CoNi7Ge4Si4 (Pm)

The starting structure is that of NiSi (Pnma), with 1/8 of the Ni replaced by Co and 1/2 of the Si replaced by Ge in one ordered arrangement.

How was it computed?
VASP relaxed the cell in r2SCAN, with PBE PAW potentials (Si, Co, Ni, Ge_d), a 500 eV cutoff, Gaussian smearing of 0.1 eV. A copy was also relaxed with PBEsol (VASP) and the machine-learned potential SevenNet-0.

Computing times, on virtual CPUs of a shared Intel Xeon server
Method | k-points | One run
r2SCAN (VASP) | 6×9×3 | not given
r2SCAN (GPAW) | 6×9×3 | 23 min on 8 CPUs
PBEsol (VASP) | 6×9×3 | not given
SevenNet-0 | n/a | under 1 s on 1 CPU
One run is the wall time to compute the 16-atom cell from scratch, at fixed geometry with those k-points, plus any analysis of its bands, orbitals and charges, which differs between methods.

The properties listed below are for a state with no moment on Co or Ni. The density of states is a broadened average over interpolated bands, and can be 20% or more from the value at the Fermi level itself.

Where are the atoms?
The crystal is monoclinic, Pm (No. 6), with a = 5.183 Å, b = 3.373 Å, c = 11.472 Å, β = 90.0°. Its sites are Si 1b (0.816, 1/2, 0.2976), 1b (0.316, 1/2, 0.4613), 1a (0.179, 0, 0.7003), 1a (0.691, 0, 0.5429); Co 1b (0.995, 1/2, 0.5921); Ni 1a (0.513, 0, 0.3527), 1b (0.501, 1/2, 0.1609), 1a (0.007, 0, 0.4075), 1b (0.993, 1/2, 0.1003), 1a (0.497, 0, 0.8386), 1b (0.487, 1/2, 0.6486), 1a (0.005, 0, 0.9001); Ge 1a (0.186, 0, 0.2141), 1a (0.687, 0, 0.0419), 1b (0.817, 1/2, 0.7841), 1b (0.310, 1/2, 0.9570).

What is known of its stability?
At 0 K, SevenNet-0 finds no imaginary vibration in a supercell of 64 atoms.

What does the calculation predict?
Property | r2SCAN | PBEsol | SevenNet-0
Formation energy (eV/atom) | −0.360 | −0.478 | −0.407
Volume per atom (Å³) | 12.53 | 12.42 | 12.83
Bulk modulus (GPa) | n/a | n/a | 152
Density of states within 0.4 eV of E_F (states/eV per atom) | 0.29 | 0.30 | n/a

It has no band gap in r2SCAN.